Relaxed structures: HfZrSe2Te2

In HfZrSe2Te2, one Se atom in 16 (next to 3 Hf) was replaced by Sb or Bi. All runs used one cell of 48 atoms, in which the atoms and the lattice relaxed.

Sb substituting for Se (next to 3 Hf) in HfZrSe2Te2 (P-3m1), 1 in 16, relaxed in r2SCAN+D3(BJ):
{"group": "P3m1", "cell": {"a": 7.743, "c": 26.018}, "sites": [["Hf", "1b", "1/3", "2/3", 0.1344], ["Hf", "1b", "1/3", "2/3", 0.8659], ["Hf", "3d", 0.3333, 0.1666, 0.1345], ["Hf", "3d", 0.3348, 0.1674, 0.866], ["Sb", "1a", 0, 0, 0.7986], ["Se", "1a", 0, 0, 0.5587], ["Se", "1c", "2/3", "1/3", 0.1906], ["Se", "1c", "2/3", "1/3", 0.4416], ["Se", "3d", 0.0017, 0.5008, 0.8101], ["Se", "3d", 0.1667, 0.3333, 0.4416], ["Se", "3d", 0.1667, 0.3334, 0.1906], ["Se", "3d", 0.5005, 0.001, 0.5584], ["Te", "1a", 0, 0, 0.0644], ["Te", "1a", 0, 0, 0.3134], ["Te", "1c", "2/3", "1/3", 0.6871], ["Te", "1c", "2/3", "1/3", 0.937], ["Te", "3d", 0, 0.5, 0.3134], ["Te", "3d", 0, 0.5, 0.0644], ["Te", "3d", 0.1665, 0.3331, 0.9366], ["Te", "3d", 0.167, 0.334, 0.6868], ["Zr", "1b", "1/3", "2/3", 0.385], ["Zr", "1b", "1/3", "2/3", 0.6145], ["Zr", "3d", 0.3329, 0.1665, 0.6154], ["Zr", "3d", 0.3333, 0.1667, 0.385]]}

Sb substituting for Se (next to 3 Hf) in HfZrSe2Te2 (P-3m1), 1 in 16, relaxed in rVV10:
{"group": "P3m1", "cell": {"a": 7.818, "c": 26.059}, "sites": [["Hf", "1b", "1/3", "2/3", 0.1345], ["Hf", "1b", "1/3", "2/3", 0.8663], ["Hf", "3d", 0.3332, 0.1666, 0.1346], ["Hf", "3d", 0.3349, 0.1675, 0.8667], ["Sb", "1a", 0, 0, 0.7979], ["Se", "1a", 0, 0, 0.5574], ["Se", "1c", "2/3", "1/3", 0.1918], ["Se", "1c", "2/3", "1/3", 0.4425], ["Se", "3d", 0.0015, 0.5008, 0.8095], ["Se", "3d", 0.1667, 0.3333, 0.4425], ["Se", "3d", 0.1667, 0.3334, 0.1918], ["Se", "3d", 0.5006, 0.0011, 0.557], ["Te", "1a", 0, 0, 0.0632], ["Te", "1a", 0, 0, 0.312], ["Te", "1c", "2/3", "1/3", 0.688], ["Te", "1c", "2/3", "1/3", 0.9388], ["Te", "3d", 0, 0.5, 0.0632], ["Te", "3d", 0.1665, 0.333, 0.9383], ["Te", "3d", 0.1673, 0.3345, 0.6876], ["Te", "3d", 0.5, 0, 0.312], ["Zr", "1b", "1/3", "2/3", 0.3848], ["Zr", "1b", "1/3", "2/3", 0.6138], ["Zr", "3d", 0.3329, 0.1664, 0.615], ["Zr", "3d", 0.3333, 0.1667, 0.3848]]}

Bi substituting for Se (next to 3 Hf) in HfZrSe2Te2 (P-3m1), 1 in 16, relaxed in r2SCAN+D3(BJ):
{"group": "P3m1", "cell": {"a": 7.748, "c": 26.055}, "sites": [["Bi", "1a", 0, 0, 0.7958], ["Hf", "1b", "1/3", "2/3", 0.1346], ["Hf", "1b", "1/3", "2/3", 0.867], ["Hf", "3d", 0.3332, 0.1666, 0.1347], ["Hf", "3d", 0.3372, 0.1686, 0.8679], ["Se", "1a", 0, 0, 0.5581], ["Se", "1c", "2/3", "1/3", 0.1907], ["Se", "1c", "2/3", "1/3", 0.4412], ["Se", "3d", 0.0013, 0.5007, 0.8113], ["Se", "3d", 0.1666, 0.3333, 0.4412], ["Se", "3d", 0.1667, 0.3334, 0.1907], ["Se", "3d", 0.5005, 0.0011, 0.5576], ["Te", "1a", 0, 0, 0.0648], ["Te", "1a", 0, 0, 0.3132], ["Te", "1c", "2/3", "1/3", 0.6863], ["Te", "1c", "2/3", "1/3", 0.9385], ["Te", "3d", 0, 0.5, 0.3132], ["Te", "3d", 0, 0.5, 0.0647], ["Te", "3d", 0.1664, 0.3329, 0.9375], ["Te", "3d", 0.1673, 0.3345, 0.6858], ["Zr", "1b", "1/3", "2/3", 0.3846], ["Zr", "1b", "1/3", "2/3", 0.6135], ["Zr", "3d", 0.3331, 0.1665, 0.6146], ["Zr", "3d", 0.3333, 0.1667, 0.3846]]}

Bi substituting for Se (next to 3 Hf) in HfZrSe2Te2 (P-3m1), 1 in 16, relaxed in rVV10:
{"group": "P3m1", "cell": {"a": 7.822, "c": 26.098}, "sites": [["Bi", "1a", 0, 0, 0.7949], ["Hf", "1b", "1/3", "2/3", 0.1347], ["Hf", "1b", "1/3", "2/3", 0.8673], ["Hf", "3d", 0.3332, 0.1666, 0.1348], ["Hf", "3d", 0.3379, 0.169, 0.8686], ["Se", "1a", 0, 0, 0.5568], ["Se", "1c", "2/3", "1/3", 0.1919], ["Se", "1c", "2/3", "1/3", 0.442], ["Se", "3d", 0.0012, 0.5006, 0.8106], ["Se", "3d", 0.1667, 0.3333, 0.442], ["Se", "3d", 0.1667, 0.3335, 0.1919], ["Se", "3d", 0.5007, 0.0013, 0.5563], ["Te", "1a", 0, 0, 0.0636], ["Te", "1a", 0, 0, 0.3118], ["Te", "1c", "2/3", "1/3", 0.6872], ["Te", "1c", "2/3", "1/3", 0.9403], ["Te", "3d", 0.0001, 0.5, 0.0636], ["Te", "3d", 0.1664, 0.3328, 0.9392], ["Te", "3d", 0.1676, 0.3352, 0.6866], ["Te", "3d", 0.5, 0, 0.3118], ["Zr", "1b", "1/3", "2/3", 0.3844], ["Zr", "1b", "1/3", "2/3", 0.6127], ["Zr", "3d", 0.333, 0.1665, 0.6143], ["Zr", "3d", 0.3333, 0.1666, 0.3845]]}
